Magnetic moments of Nd2MnGaO6 (P21/c)

The starting structure is Materials Project mp-1220573.

VASP relaxed the atoms and the lattice in PBE+U, with PBE PAW potentials (O, Mn_pv, Ga_d, Nd_3), a 520 eV cutoff, Gaussian smearing of 0.05 eV, U = 3.9 eV on Mn d and 5×4×3 k-points along the computed cell's own vectors. r2SCAN was run once at that geometry, with no U, from the same starting spins. The spins are collinear and spin–orbit coupling is left out, so no moment has an orbital part. An atom's moment is the part within a sphere round it, so the atoms' moments needn't add up to the cell's. In a test, such moments on V to Ni lay typically 0.2 to 0.4 μB from measured ordered moments. In a test, a search of spin orders like the one below ended with antiparallel spins for three in four known antiferromagnets, and with parallel ones for seven in eight ferromagnets.

Computing times, on virtual CPUs of a shared Intel Xeon server
Method | k-points | Work | Runs | Total CPU time
PBE+U (VASP) | 5×4×3 | 1 cell of 20 atoms, relaxed | 3 | 71 min
r2SCAN (VASP) | 5×4×3 | 1 cell of 20 atoms, fixed geometry | 1 | 55 min
A total includes any relaxation, mostly from another method's geometry, and further runs for band edges, spin states, other properties or references, whose cells and meshes can differ.

The 4f electrons of Nd are frozen in the core, as in Nd³⁺, so no computed moment includes theirs. By Hund's rules the free ion has 3.27 μB, from spin and orbit together, and a crystal's field can lower that. The PBE+U formation energy is against the pure elements, each relaxed by the same method but with no U on Mn. It includes the fitted corrections of Wang et al. (2021) that the Materials Project uses: −0.687 eV for each O and −1.668 eV for each Mn. In a test on known compounds, such values lay typically 0.05 eV per atom from measured enthalpies, and over 0.18 in one case of ten. It doesn't show whether the crystal is stable against other compounds.

Net spin moment of the 20-atom cell, without the 4f electrons of Nd: PBE+U gives 8.00 μB, r2SCAN gives 8.00 μB
Formation energy: PBE+U gives −2.999 eV/atom
Volume: PBE+U gives 12.29 Å³ per atom

In PBE+U the state given has parallel spins, and a gap at the computed k-points. Its spins started with sizes of 5 μB on Mn. The crystal was first relaxed from a start with parallel spins, and one other pattern of signs was then tried at that geometry. The first state is the one given. The other had antiparallel spins that cancel, and lay 6 meV per atom of Mn above it. So small a difference leaves the true order open. The relaxation kept the symmetry of the atoms and their starting spins. Any distortions of under 0.02 Å were then averaged out.

The crystal is monoclinic (P21/c). Its 20-atom cell in JSON:
{"lattice_angstrom": [[5.4546, 0.0, 0.0002], [0.0, 5.8421, 0.0], [-5.3942, 0.0, 7.715]], "species": ["O", "O", "O", "O", "O", "O", "O", "O", "O", "O", "O", "O", "Mn", "Mn", "Ga", "Ga", "Nd", "Nd", "Nd", "Nd"], "fractional": [[0.3395, 0.191, 0.0466], [0.6605, 0.691, 0.4534], [0.2634, 0.8181, 0.5489], [0.7366, 0.3181, 0.9511], [0.6605, 0.809, 0.9534], [0.3395, 0.309, 0.5466], [0.7366, 0.1819, 0.4511], [0.2634, 0.6819, 0.0489], [0.8482, 0.524, 0.2545], [0.1518, 0.024, 0.2455], [0.1518, 0.476, 0.7455], [0.8482, 0.976, 0.7545], [0.0, 0.5, 0.5], [0.0, 0.0, 0.0], [0.5, 0.5, 0.0], [0.5, 0.0, 0.5], [0.7333, 0.9301, 0.2497], [0.2667, 0.4301, 0.2503], [0.2667, 0.0699, 0.7503], [0.7333, 0.5699, 0.7497]]}

Spin moments in μB, without the 4f electrons of Nd, in the same order of atoms:
PBE+U: −0.02 −0.02 0.03 0.03 −0.02 −0.02 0.03 0.03 −0.01 −0.01 −0.01 −0.01 3.84 3.84 0.02 0.02 0.01 0.01 0.01 0.01
r2SCAN: 0.00 0.00 0.05 0.05 0.00 0.00 0.05 0.05 0.01 0.01 0.01 0.01 3.71 3.71 0.03 0.03 0.00 0.00 0.00 0.00

The measured ordered moment of Mn is 2.8 μB at 5 K (Cussen et al., 2001; on samples of about this composition whose sites are disordered; it includes the orbital moment). The measured ordered moment of Nd is 1.06 μB at 5 K (Cussen et al., 2001; on samples of about this composition whose sites are disordered; it includes the orbital moment). The measured saturation moment per atom is 0.608 μB at 5 K (Cussen et al., 2001; on samples of about this composition whose sites are disordered; it includes the orbital moment).